Magnetic moments of ZrCoCuAs (I41/amd)

The starting structure is that of TiCu2P (I41/amd), with the Cu on one of its sites replaced by Co, Ti replaced by Zr, and P replaced by As.

Method
VASP relaxed the atoms and the lattice in PBE, with PBE PAW potentials (Co, Cu, As, Zr_sv), a 520 eV cutoff, Gaussian smearing of 0.1 eV and 7×7×7 k-points along the computed cell's own vectors. The spins are collinear and spin–orbit coupling is left out, so no moment has an orbital part. An atom's moment is the part within a sphere round it, so the atoms' moments needn't add up to the cell's. In a test, such moments on V to Ni lay typically 0.2 to 0.4 μB from measured ordered moments. In a test, a search of spin orders like the one below ended with antiparallel spins for three in four known antiferromagnets, and with parallel ones for seven in eight ferromagnets.

Computing times, on virtual CPUs of a shared server
Method | k-points | Work | Runs | Total CPU time
PBE (VASP) | 7×7×7 | 1 cell of 16 atoms, relaxed | 5 | 3.8 h
A total includes any relaxation, mostly from another method's geometry, and further runs for band edges, spin states, other properties or references, whose cells and meshes can differ.

The PBE formation energy is against the pure elements, each relaxed by the same method, and has no fitted corrections. In a test on known compounds, such values lay typically 0.05 eV per atom from measured enthalpies, and over 0.18 in one case of ten. It doesn't show whether the crystal is stable against other compounds.

Structure
The crystal is tetragonal (I41/amd). Its 16-atom cell in JSON:
{"lattice_angstrom": [[0.0, -3.7694, 0.0], [-3.7694, 0.0, 0.0], [1.8847, -1.8847, -16.8408]], "species": ["Co", "Co", "Co", "Co", "Cu", "Cu", "Cu", "Cu", "As", "As", "As", "As", "Zr", "Zr", "Zr", "Zr"], "fractional": [[0.4013, 0.5987, 0.1974], [0.3487, 0.1513, 0.3026], [0.5987, 0.4013, 0.8026], [0.1513, 0.3487, 0.6974], [0.6496, 0.8504, 0.7008], [0.1004, 0.8996, 0.7992], [0.8996, 0.1004, 0.2008], [0.8504, 0.6496, 0.2992], [0.5513, 0.9487, 0.8973], [0.1987, 0.8013, 0.6027], [0.9487, 0.5513, 0.1027], [0.8013, 0.1987, 0.3973], [0.032, 0.468, 0.9361], [0.468, 0.032, 0.0639], [0.282, 0.718, 0.4361], [0.718, 0.282, 0.5639]]}

Spin moments in μB, in the same order of atoms:
PBE: 1.22 1.22 1.22 1.22 0.02 0.02 0.02 0.02 0.00 0.00 0.00 0.00 −0.04 −0.04 −0.04 −0.04

Results
Property | Method and value
Net spin moment of the 16-atom cell | PBE gives 4.61 μB
Formation energy | PBE gives −0.479 eV/atom
Volume | PBE gives 14.95 Å³ per atom

In PBE the state given has parallel spins, and no gap or one of under 0.1 eV. Its spins started with sizes of 2.5 μB on Co. The crystal was first relaxed from a start with parallel spins, and two other patterns of signs were then tried at that geometry. The first state is the one given. The nearest other had antiparallel spins that cancel, and lay 8 meV per atom of Co above it. So small a difference leaves the true order open. The relaxation kept the symmetry of the atoms and their starting spins. Any distortions of under 0.02 Å were then averaged out.